Relaxed structures: SrI2

Biaxial strain was applied to SrI2 in the (001) plane. Positive strain is tensile. The atoms and the rest of the lattice relaxed, so that the only stress is the imposed one.

SrI2 (Fm-3m), relaxed in r2SCAN (VASP):
{"group": "Fm-3m", "cell": {"a": 8.044}, "sites": [["I", "8c", 0.25, 0.25, 0.25], ["Sr", "4a", 0, 0, 0]]}

SrI2 (Fm-3m), -1.5% biaxial strain in the (001) plane, relaxed in r2SCAN (VASP):
{"group": "I4/mmm", "cell": {"a": 5.602, "c": 8.09}, "sites": [["I", "4d", 0, 0.5, 0.25], ["Sr", "2a", 0, 0, 0]]}

SrI2 (Fm-3m), -1.5% biaxial strain in the (001) plane, relaxed in PBE (Quantum ESPRESSO):
{"group": "I4/mmm", "cell": {"a": 5.605, "c": 8.095}, "sites": [["I", "4d", 0, 0.5, 0.25], ["Sr", "2a", 0, 0, 0]]}

SrI2 (Fm-3m), -1.5% biaxial strain in the (001) plane, relaxed in PBE+D3(BJ) (VASP):
{"group": "I4/mmm", "cell": {"a": 5.531, "c": 7.99}, "sites": [["I", "4d", 0, 0.5, 0.25], ["Sr", "2a", 0, 0, 0]]}

SrI2 (Fm-3m), +1.5% biaxial strain in the (001) plane, relaxed in r2SCAN (VASP):
{"group": "I4/mmm", "cell": {"a": 5.773, "c": 8.004}, "sites": [["I", "4d", 0, 0.5, 0.25], ["Sr", "2a", 0, 0, 0]]}

SrI2 (Fm-3m), +1.5% biaxial strain in the (001) plane, relaxed in PBE (Quantum ESPRESSO):
{"group": "I4/mmm", "cell": {"a": 5.775, "c": 8.004}, "sites": [["I", "4d", 0, 0.5, 0.25], ["Sr", "2a", 0, 0, 0]]}

SrI2 (Fm-3m), +1.5% biaxial strain in the (001) plane, relaxed in PBE+D3(BJ) (VASP):
{"group": "I4/mmm", "cell": {"a": 5.699, "c": 7.898}, "sites": [["I", "4d", 0, 0.5, 0.25], ["Sr", "2a", 0, 0, 0]]}

SrI2 (Fm-3m), +3% biaxial strain in the (001) plane, relaxed in r2SCAN (VASP):
{"group": "I4/mmm", "cell": {"a": 5.858, "c": 7.969}, "sites": [["I", "4d", 0, 0.5, 0.25], ["Sr", "2a", 0, 0, 0]]}

SrI2 (Fm-3m), +3% biaxial strain in the (001) plane, relaxed in PBE (Quantum ESPRESSO):
{"group": "I4/mmm", "cell": {"a": 5.861, "c": 7.968}, "sites": [["I", "4d", 0, 0.5, 0.25], ["Sr", "2a", 0, 0, 0]]}

SrI2 (Fm-3m), +3% biaxial strain in the (001) plane, relaxed in PBE+D3(BJ) (VASP):
{"group": "I4/mmm", "cell": {"a": 5.784, "c": 7.861}, "sites": [["I", "4d", 0, 0.5, 0.25], ["Sr", "2a", 0, 0, 0]]}

SrI2 (Fm-3m), +3% biaxial strain in the (001) plane, other dimensions held, relaxed in r2SCAN (VASP):
{"group": "I4/mmm", "cell": {"a": 5.858, "c": 8.044}, "sites": [["I", "4d", 0, 0.5, 0.25], ["Sr", "2a", 0, 0, 0]]}

SrI2 (Fm-3m), +3% biaxial strain in the (001) plane, other dimensions held, relaxed in PBE (Quantum ESPRESSO):
{"group": "I4/mmm", "cell": {"a": 5.861, "c": 8.047}, "sites": [["I", "4d", 0, 0.5, 0.25], ["Sr", "2a", 0, 0, 0]]}

SrI2 (Fm-3m), +3% biaxial strain in the (001) plane, other dimensions held, relaxed in PBE+D3(BJ) (VASP):
{"group": "I4/mmm", "cell": {"a": 5.784, "c": 7.941}, "sites": [["I", "4d", 0, 0.5, 0.25], ["Sr", "2a", 0, 0, 0]]}
